Relaxed structures: In2AlAs3

In In2AlAs3, one Al atom in 5 was replaced by Hg or Pb. All runs used one cell of 30 atoms, in which the atoms and the lattice relaxed.

Hg substituting for Al in In2AlAs3 (Cm), 1 in 5, relaxed in PBEsol (VASP):
30
Lattice="-6.3375 -6.3389 -2.9829 6.3375 -6.3389 2.9829 -8.4408 0 5.9463" pbc="T T T"
As -6.286 -6.339 -2.839
Al -8.394 -6.339 -1.514
Al -4.201 -6.339 -1.488
As -4.25 -8.378 -0.106
As -4.25 -4.3 -0.106
In -6.338 -8.407 1.499
In -2.163 -8.433 1.486
In 2.132 -8.41 1.467
In -6.338 -4.27 1.499
In 2.132 -4.267 1.467
In -2.163 -4.245 1.486
As -2.102 -10.663 2.895
As -2.102 -2.015 2.895
As -6.318 -10.572 2.954
As -6.318 -2.106 2.954
As -10.554 -6.339 3.102
As -6.377 -6.339 3.134
As -2.247 -6.339 3.054
As 2.241 -6.339 3.067
Hg -0.015 -6.339 4.398
In -8.42 -10.57 4.494
In -4.205 -10.576 4.473
Al -8.474 -6.339 4.468
Al -4.268 -6.339 4.458
In -8.42 -2.108 4.494
In -4.205 -2.101 4.473
As -4.174 -8.353 5.883
As -8.465 -8.338 5.905
As -8.465 -4.34 5.905
As -4.174 -4.325 5.883

Pb substituting for Al in In2AlAs3 (Cm), 1 in 5, relaxed in PBEsol (VASP):
30
Lattice="-6.3727 -6.3778 -2.9944 6.3727 -6.3778 2.9944 -8.5032 0 6.0021" pbc="T T T"
As -6.319 -6.378 -2.825
Al -8.418 -6.378 -1.493
Al -4.219 -6.378 -1.483
As -4.267 -8.424 -0.099
As -4.267 -4.332 -0.099
In 2.14 -8.504 1.437
In 2.14 -4.252 1.437
In -2.162 -8.511 1.474
In -6.373 -8.419 1.491
In -6.373 -4.336 1.491
In -2.162 -4.244 1.474
As -2.12 -10.733 2.914
As -2.12 -2.023 2.914
As -2.367 -6.378 3.012
As 2.339 -6.378 2.997
As -6.372 -10.532 3.064
As -10.629 -6.378 3.15
As -6.372 -2.223 3.064
As -6.429 -6.378 3.172
In -4.195 -10.649 4.535
Al -8.539 -6.378 4.508
Al -4.331 -6.378 4.517
Pb -0.008 -6.378 4.482
In -4.195 -2.107 4.535
In -8.528 -10.647 4.57
In -8.528 -2.108 4.57
As -8.532 -8.387 5.944
As -4.215 -8.406 5.923
As -8.532 -4.368 5.944
As -4.215 -4.35 5.923
